Relaxed structures: ZrNbCl6

In ZrNbCl6, every Zr atom was replaced by Ti or Hf. Each began in the structure of ZrNbCl6, and the atoms and the lattice relaxed within its symmetry.

ZrNbCl6 (Fm-3m), unstable to distortion according to a learned potential, relaxed in PBE (GPAW):
{"group": "Fm-3m", "cell": {"a": 9.886}, "sites": [["Cl", "24e", 0, 0, 0.2523], ["Nb", "4b", 0, 0, 0.5], ["Zr", "4a", 0, 0, 0]]}

ZrNbCl6 (Fm-3m), unstable to distortion according to a learned potential, relaxed in RPBE (SIESTA):
{"group": "Fm-3m", "cell": {"a": 9.93}, "sites": [["Cl", "24e", 0, 0, 0.2521], ["Nb", "4b", 0, 0, 0.5], ["Zr", "4a", 0, 0, 0]]}

TiNbCl6 (Fm-3m), unstable to distortion according to a learned potential, relaxed in RPBE (SIESTA):
{"group": "Fm-3m", "cell": {"a": 9.722}, "sites": [["Cl", "24e", 0, 0, 0.2493], ["Nb", "4b", 0, 0, 0.5], ["Ti", "4a", 0, 0, 0]]}

HfNbCl6 (Fm-3m), unstable to distortion according to a learned potential, relaxed in PBE (GPAW):
{"group": "Fm-3m", "cell": {"a": 9.857}, "sites": [["Cl", "24e", 0, 0, 0.2504], ["Hf", "4a", 0, 0, 0], ["Nb", "4b", 0, 0, 0.5]]}

HfNbCl6 (Fm-3m), unstable to distortion according to a learned potential, relaxed in RPBE (SIESTA):
{"group": "Fm-3m", "cell": {"a": 9.893}, "sites": [["Cl", "24e", 0, 0, 0.2498], ["Hf", "4a", 0, 0, 0], ["Nb", "4b", 0, 0, 0.5]]}

TiNbCl6 (Fm-3m), held on the lattice of ZrNbCl6, relaxed in PBEsol (VASP):
{"group": "Fm-3m", "cell": {"a": 9.763}, "sites": [["Cl", "24e", 0, 0, 0.2496], ["Nb", "4b", 0, 0, 0.5], ["Ti", "4a", 0, 0, 0]]}

TiNbCl6 (Fm-3m), held on the lattice of ZrNbCl6, relaxed in RPBE (SIESTA):
{"group": "Fm-3m", "cell": {"a": 9.93}, "sites": [["Cl", "24e", 0, 0, 0.2505], ["Nb", "4b", 0, 0, 0.5], ["Ti", "4a", 0, 0, 0]]}
